Relaxed structures: K2NiO2

Biaxial strain was applied to K2NiO2 in the (001) plane. Positive strain is tensile. The atoms and the rest of the lattice relaxed, so that the only stress is the imposed one.

K2NiO2 (I4/mmm), spin-polarized, relaxed in PBEsol (VASP):
{"group": "I4/mmm", "cell": {"a": 3.918, "c": 12.633}, "sites": [["K", "4e", 0, 0, 0.3475], ["Ni", "2a", 0, 0, 0], ["O", "4e", 0, 0, 0.1333]]}

K2NiO2 (I4/mmm), spin-polarized, relaxed in PBE+U (SIESTA):
{"group": "I4/mmm", "cell": {"a": 3.953, "c": 13.103}, "sites": [["K", "4e", 0, 0, 0.3416], ["Ni", "2a", 0, 0, 0], ["O", "4e", 0, 0, 0.1319]]}

K2NiO2 (I4/mmm), -1% biaxial strain in the (001) plane, spin-polarized, relaxed in PBEsol (VASP):
{"group": "I4/mmm", "cell": {"a": 3.879, "c": 12.695}, "sites": [["K", "4e", 0, 0, 0.347], ["Ni", "2a", 0, 0, 0], ["O", "4e", 0, 0, 0.1327]]}

K2NiO2 (I4/mmm), -2% biaxial strain in the (001) plane, spin-polarized, relaxed in PBEsol (VASP):
{"group": "I4/mmm", "cell": {"a": 3.84, "c": 12.762}, "sites": [["K", "4e", 0, 0, 0.3465], ["Ni", "2a", 0, 0, 0], ["O", "4e", 0, 0, 0.1321]]}

K2NiO2 (I4/mmm), -3% biaxial strain in the (001) plane, spin-polarized, relaxed in PBEsol (VASP):
{"group": "I4/mmm", "cell": {"a": 3.801, "c": 12.833}, "sites": [["K", "4e", 0, 0, 0.3459], ["Ni", "2a", 0, 0, 0], ["O", "4e", 0, 0, 0.1314]]}

K2NiO2 (I4/mmm), -3% biaxial strain in the (001) plane, spin-polarized, relaxed in r2SCAN (VASP):
{"group": "I4/mmm", "cell": {"a": 3.805, "c": 12.979}, "sites": [["K", "4e", 0, 0, 0.3431], ["Ni", "2a", 0, 0, 0], ["O", "4e", 0, 0, 0.1305]]}

K2NiO2 (I4/mmm), -3% biaxial strain in the (001) plane, spin-polarized, relaxed in PBE+U (SIESTA):
{"group": "I4/mmm", "cell": {"a": 3.835, "c": 13.351}, "sites": [["K", "4e", 0, 0, 0.3401], ["Ni", "2a", 0, 0, 0], ["O", "4e", 0, 0, 0.1296]]}

K2NiO2 (I4/mmm), -3% biaxial strain in the (001) plane, other dimensions held, spin-polarized, relaxed in PBEsol (VASP):
{"group": "I4/mmm", "cell": {"a": 3.801, "c": 12.633}, "sites": [["K", "4e", 0, 0, 0.3463], ["Ni", "2a", 0, 0, 0], ["O", "4e", 0, 0, 0.1332]]}
